Relaxed structures: Al3InPAs3

One point defect at a time was put into Al3InPAs3: In-on-Al antisite (next to 4 As); Al-on-In antisite; P interstitial. The perfect cell has 32 atoms. Its lattice was held, and the atoms relaxed.

A neutral In-on-Al antisite (next to 4 As) in Al3InPAs3 (Pm), 32-atom cell, relaxed in PBEsol:
32
Lattice="-6.6419 0 -6.9772 6.6465 0 -6.9816 6.6442 -8.068 -0.0022" pbc="T T T"
P 4.024 -4.023 -12.805
In -0.082 -0.028 -12.779
Al 3.383 -6.051 -11.674
Al 3.353 -2.017 -11.654
As 0.912 -2.038 -11.525
As 4.177 -6.051 -9.305
Al 6.647 -6.051 -9.307
As -2.45 -2.03 -9.306
Al 0.009 -2.012 -9.298
As 4.195 -2.004 -9.308
As 7.509 -4.034 -8.257
As 0.865 0 -8.255
As 0.944 -3.927 -8.161
Al 3.389 -4.018 -8.113
Al -3.256 -0.016 -8.111
Al 3.318 -0.016 -8.115
In 6.559 -4.015 -5.853
In -0.086 -0.019 -5.851
P 4.021 -8.067 -5.808
In -0.084 -4.006 -5.8
P 4.021 -4.035 -5.808
P 4.022 -0.011 -5.826
Al 3.317 -6.051 -4.691
As 7.594 -6.051 -4.695
Al 3.351 -2.017 -4.674
As 0.875 -6.051 -4.575
As 0.91 -1.996 -4.545
As 4.047 -6.051 -2.322
In 6.648 -6.051 -2.313
Al 0.007 -2.022 -2.318
As 0.941 -0.107 -1.181
Al 3.316 -4.018 -1.135

A neutral Al-on-In antisite in Al3InPAs3 (Pm), 32-atom cell, relaxed in PBEsol:
32
Lattice="-6.6419 0 -6.9772 6.6465 0 -6.9816 6.6442 -8.068 -0.0022" pbc="T T T"
P 4.011 -4.045 -12.795
In -0.074 0 -12.803
Al 3.309 -6.064 -11.665
Al 3.387 -2.006 -11.659
As 0.929 -2.012 -11.525
Al 6.657 -6.063 -9.281
As 4.18 -6.048 -9.319
As -2.465 -2.02 -9.317
Al 0.013 -2.005 -9.278
As 4.18 -2.007 -9.292
As 7.522 -4.017 -8.252
As 0.878 -4.051 -8.25
Al 3.347 -4.036 -8.122
Al -3.254 0 -8.108
As 0.827 0 -8.107
Al 3.314 0 -8.104
In -0.077 -4.036 -5.823
P 4.009 -4.024 -5.815
In 6.567 -4.032 -5.825
P -2.489 0 -5.818
Al -0.079 0 -5.823
P 4.023 0 -5.817
Al 3.385 -6.062 -4.68
Al 3.307 -2.004 -4.686
As 7.481 -6.152 -4.636
As 0.837 -1.916 -4.634
As 0.926 -6.056 -4.546
As 4.178 -6.061 -2.312
Al 6.656 -6.076 -2.345
Al 0.011 -1.992 -2.343
As 0.914 0 -1.245
Al 3.344 -4.032 -1.143

A neutral P interstitial in Al3InPAs3 (Pm), 32-atom cell, spin-polarized, relaxed in PBEsol:
33
Lattice="-6.6419 0 -6.9772 6.6465 0 -6.9816 6.6442 -8.068 -0.0022" pbc="T T T"
In 6.718 -8.067 -12.862
P 3.975 -3.907 -12.791
Al 3.332 -1.943 -11.713
Al 3.265 -5.752 -11.468
As 0.891 -2.029 -11.492
As 4.141 -2.027 -9.4
Al 6.655 -6.059 -9.245
As 4.192 -6.008 -9.211
As -2.452 -2.06 -9.209
Al 0.01 -2.009 -9.243
As 0.86 -4.036 -8.196
As 7.504 -4.032 -8.198
As 0.919 0 -8.186
Al 3.388 0 -8.183
Al 3.321 -3.982 -8.087
Al -3.3 0 -8.144
P 10.936 -6.981 -6.156
P 4.293 -1.089 -6.154
P -2.6 0 -5.869
P 3.973 -4.161 -5.812
In -0.143 -4.052 -5.801
In 6.502 -4.015 -5.803
In -0.038 0 -5.786
Al 3.33 -6.125 -4.734
As 0.889 -6.038 -4.512
As 7.494 -6.015 -4.514
Al 3.262 -2.317 -4.489
As 0.85 -2.052 -4.511
As 4.139 -6.041 -2.42
Al 6.589 -6.031 -2.282
Al -0.055 -2.037 -2.28
As 0.898 0 -1.33
Al 3.318 -4.087 -1.107
